Relaxed structures: In3Al2N2P3

Films of In3Al2N2P3 with (11-20) faces were cut to different thicknesses. Each has the bulk's composition, and bare surfaces. Indices refer to the conventional cell of the ordered crystal (R3m). The in-plane lattice was held at the bulk's, and all atoms relaxed.

The (11-20) surface of In3Al2N2P3 (R3m), 3.8 Å film, relaxed in r2SCAN (VASP):
20
Lattice="15.642 -0.0039 0 -0.9168 6.5006 0 0 0 14.8895" pbc="T T F"
P 0.2 5.405 5.947
P 3.625 1.769 6.207
P 12.957 2.313 6.196
N 6.683 4.267 6.995
Al 2.09 6.173 7.02
N 10.466 0.056 7.065
In 5.849 2.395 7.096
In 15.065 3.296 7.09
Al 12.181 0.438 7.336
In 8.648 4.745 7.311
In 9.106 1.495 7.579
Al 11.723 3.689 7.554
In 15.524 0.046 7.799
N 10.008 3.306 7.824
In 5.391 5.646 7.793
N 7.142 1.017 7.894
Al 2.549 2.923 7.869
P 3.167 5.019 8.683
P 12.498 5.563 8.694
P 0.658 2.154 8.943

The (11-20) surface of In3Al2N2P3 (R3m), 3.8 Å film, relaxed in PBEsol (VASP):
20
Lattice="15.621 -0.0004 0 -0.9141 6.4817 0 0 0 14.8895" pbc="T T F"
P 0.224 5.358 5.942
P 3.626 1.768 6.165
P 12.956 2.303 6.176
N 6.666 4.271 6.985
N 10.448 0.05 7.057
In 5.83 2.401 7.099
In 15.037 3.292 7.14
Al 2.083 6.178 7.065
Al 12.168 0.439 7.348
In 8.63 4.726 7.32
Al 11.711 3.68 7.541
In 9.087 1.485 7.569
In 15.494 0.051 7.75
Al 2.54 2.938 7.825
N 9.991 3.291 7.833
In 5.373 5.642 7.79
N 7.123 1.03 7.904
P 3.169 5.009 8.725
P 12.499 5.543 8.713
P 0.681 2.117 8.947

The (11-20) surface of In3Al2N2P3 (R3m), 5.7 Å film, relaxed in r2SCAN (VASP):
30
Lattice="15.642 -0.0039 0 -0.9168 6.5006 0 0 0 16.779" pbc="T T F"
P 0.056 5.629 6.007
P 3.748 1.706 6.247
P 12.459 2.837 6.236
In 14.887 3.337 6.573
N 10.247 0.173 6.719
N 6.765 4.157 6.686
Al 2.204 6.037 6.733
Al 11.964 0.664 6.811
In 6.138 2.174 6.835
In 8.768 4.677 6.839
N 7.157 0.948 8.389
In 9.302 1.276 8.389
P 0.621 2.232 8.389
Al 2.979 2.48 8.389
N 9.796 3.432 8.389
Al 11.662 3.618 8.389
P 3.356 4.828 8.389
In 5.887 5.268 8.389
P 12.308 5.931 8.389
In -0.805 6.283 8.389
In 6.138 2.174 9.944
In 8.768 4.677 9.94
Al 11.964 0.664 9.968
Al 2.204 6.037 10.046
N 10.247 0.173 10.059
N 6.765 4.157 10.093
In 14.887 3.337 10.206
P 3.748 1.706 10.532
P 12.459 2.837 10.543
P 0.056 5.629 10.772

The (11-20) surface of In3Al2N2P3 (R3m), 5.7 Å film, relaxed in PBEsol (VASP):
30
Lattice="15.621 -0.0004 0 -0.9141 6.4817 0 0 0 16.779" pbc="T T F"
P 0.047 5.622 6.004
P 3.74 1.706 6.228
P 12.437 2.849 6.22
In 14.859 3.339 6.596
N 10.227 0.18 6.716
N 6.751 4.151 6.674
Al 11.955 0.67 6.827
In 6.122 2.172 6.849
Al 2.202 6.014 6.751
In 8.752 4.67 6.853
N 7.148 0.943 8.389
In 9.29 1.273 8.389
P 0.625 2.221 8.389
Al 2.994 2.442 8.389
N 9.779 3.42 8.389
Al 11.656 3.595 8.389
P 3.371 4.792 8.389
In 5.887 5.251 8.389
P 12.315 5.906 8.389
In -0.78 6.25 8.389
In 6.122 2.172 9.93
In 8.752 4.67 9.926
Al 11.955 0.67 9.952
Al 2.202 6.014 10.028
N 10.227 0.18 10.063
N 6.751 4.151 10.105
In 14.859 3.339 10.183
P 3.74 1.706 10.551
P 12.437 2.849 10.559
P 0.047 5.622 10.775

The (11-20) surface of In3Al2N2P3 (R3m), 7.6 Å film, relaxed in r2SCAN (VASP):
40
Lattice="15.642 -0.0039 0 -0.9168 6.5006 0 0 0 18.6685" pbc="T T F"
P 0.07 5.629 5.873
P 3.783 1.72 6.185
P 12.418 2.829 6.183
In 14.83 3.395 6.576
N 10.232 0.169 6.812
N 6.769 4.149 6.827
Al 2.165 6.091 6.761
Al 11.944 0.685 6.877
In 6.1 2.178 7.007
In 8.761 4.677 7.014
In -0.896 6.345 8.145
Al 2.905 2.572 8.204
P 0.582 2.268 8.323
Al 11.648 3.65 8.293
In 9.305 1.284 8.383
P 3.31 4.896 8.411
In 5.844 5.313 8.357
P 12.254 5.945 8.407
N 7.156 0.984 8.46
N 9.792 3.441 8.468
N 10.25 0.191 10.201
N 6.698 4.234 10.209
P 3.769 1.646 10.258
In 6.303 2.062 10.312
P 12.712 2.695 10.261
In 8.846 4.535 10.286
P 0.123 5.519 10.346
Al 12.106 0.399 10.375
In -0.437 3.095 10.524
Al 2.447 5.822 10.465
In 9.22 1.426 11.655
In 5.641 5.428 11.662
N 7.227 0.899 11.842
Al 11.486 3.935 11.792
Al 2.623 2.84 11.907
N 9.773 3.419 11.856
In 15.288 0.145 12.093
P 3.325 4.97 12.484
P 11.96 6.08 12.485
P 0.528 2.379 12.795

The (11-20) surface of In3Al2N2P3 (R3m), 7.6 Å film, relaxed in PBEsol (VASP):
40
Lattice="15.621 -0.0004 0 -0.9141 6.4817 0 0 0 18.6685" pbc="T T F"
P 0.065 5.618 5.869
P 3.783 1.717 6.155
P 12.395 2.839 6.162
In 14.796 3.401 6.607
N 10.215 0.175 6.813
N 6.752 4.144 6.822
Al 2.158 6.075 6.791
Al 11.937 0.695 6.901
In 6.082 2.175 7.025
In 8.741 4.672 7.037
In -0.881 6.322 8.144
Al 2.913 2.549 8.188
P 0.584 2.261 8.329
Al 11.637 3.633 8.289
In 9.292 1.281 8.386
P 3.317 4.87 8.429
In 5.84 5.295 8.367
P 12.256 5.924 8.422
N 7.148 0.978 8.46
N 9.773 3.43 8.473
N 10.23 0.189 10.196
P 3.774 1.629 10.24
P 12.713 2.683 10.246
N 6.691 4.219 10.208
In 6.297 2.054 10.301
In 8.835 4.522 10.282
P 0.127 5.502 10.339
Al 12.094 0.392 10.38
In -0.424 3.081 10.525
Al 2.456 5.79 10.48
In 9.198 1.431 11.632
In 5.625 5.416 11.644
N 7.209 0.903 11.846
Al 11.48 3.936 11.767
Al 2.615 2.834 11.878
N 9.758 3.416 11.855
In 15.253 0.16 12.062
P 3.326 4.958 12.514
P 11.938 6.08 12.507
P 0.522 2.377 12.799
